YSc3B4O12 (R32)

This crystal was modelled from LaSc3B4O12 (R32) by replacing La by Y.

The geometry is from PBEsol (VASP, 520 eV cutoff) under symmetry constraints. Single-point runs followed with the hybrid HSE06 (VASP). Values from the machine-learned potential MACE-MPA-0+D3(BJ) follow a separate relaxation.

Computing times, on virtual CPUs of a shared server
Method | k-points | One run
PBEsol (VASP) | 4×4×4 | 1.9 min on 6 CPUs
HSE06 (VASP) | 2×2×2 | 13 min on 4 CPUs
MACE-MPA-0+D3(BJ) | n/a | under 1 s on 1 CPU
One run is the wall time to compute the 20-atom cell from scratch, at fixed geometry with those k-points, plus any analysis of its bands, orbitals and charges, which differs between methods.

The crystal is trigonal (R32). Its primitive cell in extended XYZ format, in Å:
20
Lattice="2.813 4.8723 2.6095 -5.6261 0 2.6095 2.813 -4.8723 2.6095" pbc="T T T"
B 0 0 0
B 2.813 -0.44 2.61
B -1.788 -2.216 2.61
B -1.025 2.656 2.61
O 2.813 3.497 2.61
O -2.215 1.969 2.61
O -0.598 -2.903 2.61
O 2.813 0.933 2.61
O 0.141 1.912 2.544
O -1.726 -0.834 2.544
O 1.586 -1.078 2.544
O 1.726 -0.834 5.284
O -0.141 1.912 5.284
O -1.586 -1.078 5.284
O -4.435 0.688 2.61
O 1.622 -4.184 2.61
Sc 0 -4.437 3.914
Sc -3.842 2.218 3.914
Sc 3.842 2.218 3.914
Y 0 0 3.914

Property | Method and value
Band gap (eV) | PBEsol gives 4.57, HSE06 gives 6.66
Formation energy (eV/atom) | PBEsol gives −3.121, MACE-MPA-0+D3(BJ) gives −3.241
Volume per atom (Å³) | PBEsol gives 10.73, MACE-MPA-0+D3(BJ) gives 10.89
Bulk modulus (GPa) | MACE-MPA-0+D3(BJ) gives 147

In PBEsol the gap is indirect; the valence edge is mainly O p; the conduction edge is mainly Sc d.

At 0 K, MACE-MPA-0+D3(BJ) finds no imaginary vibration at the zone centre.